Y4RuNi3 (I4/mmm)

This crystal was derived from Y4RuNi3 (P4/mmm) by rearranging the Ni and Ru atoms into a pattern of space group I4/mmm.

The geometry is from r2SCAN (our DFT code, 500 eV cutoff) under symmetry constraints. Single-point runs followed with the hybrid HSE06 (our DFT code). Values from PBEsol (our DFT code) follow a separate relaxation.

Computing times, on virtual CPUs of a shared AMD EPYC server
Method | k-points | One run
r2SCAN (our DFT code) | 7×7×7 | 1.7 min on 2 CPUs
r2SCAN (VASP) | 7×7×7 | not given
PBEsol (our DFT code) | 7×7×7 | 2.1 min on 1 CPU
OFR2 (VASP) | 7×7×7 | not given
r2SCAN+rVV10 (our DFT code) | 7×7×7 | 64 s on 2 CPUs
HSE06 (our DFT code) | 7×7×7 | 1.8 min on 16 CPUs
One run is the wall time to compute the 16-atom cell from scratch, at fixed geometry with those k-points, plus any analysis of its bands, orbitals and charges, which differs between methods.

The properties listed below are for a state with no moment on Ni. HSE06 tends to make a metal's bands too wide and its moments too large, so a GGA is often nearer to measurement. The density of states is a broadened average over interpolated bands, and can be 20% or more from the value at the Fermi level itself.

Property | Method and value
Formation energy (eV/atom) | r2SCAN gives −0.345, PBEsol gives −0.342
Volume per atom (Å³) | r2SCAN gives 19.24, PBEsol gives 18.64
Bulk modulus (GPa) | PBEsol gives 101
Density of states within 0.4 eV of E_F (states/eV per atom) | r2SCAN gives 0.59, HSE06 gives 0.48, PBEsol gives 0.61
Shear modulus (GPa) | PBEsol gives 39
Debye temperature from elasticity (K) | PBEsol gives 297

It has no band gap in r2SCAN, and the states at the Fermi level are mainly Y d and Ni d. It has none in HSE06 either.

At 0 K, PBEsol finds no imaginary vibration at the zone centre. In r2SCAN another ordering, of space group P4/mmm, lies 8 meV/atom lower.

{"space_group": "I4/mmm (No. 139)", "abc_angstrom": [4.771, 4.771, 27.051], "angles": [90, 90, 90], "sites": [["Ni", "4e", 0, 0, 0.4386], ["Ni", "4e", 0, 0, 0.0614], ["Ni", "4e", 0, 0, 0.1871], ["Ru", "4e", 0, 0, 0.3135], ["Y", "4c", 0, 0.5, 0], ["Y", "8g", 0, 0.5, 0.1246], ["Y", "4d", 0, 0.5, 0.25]]}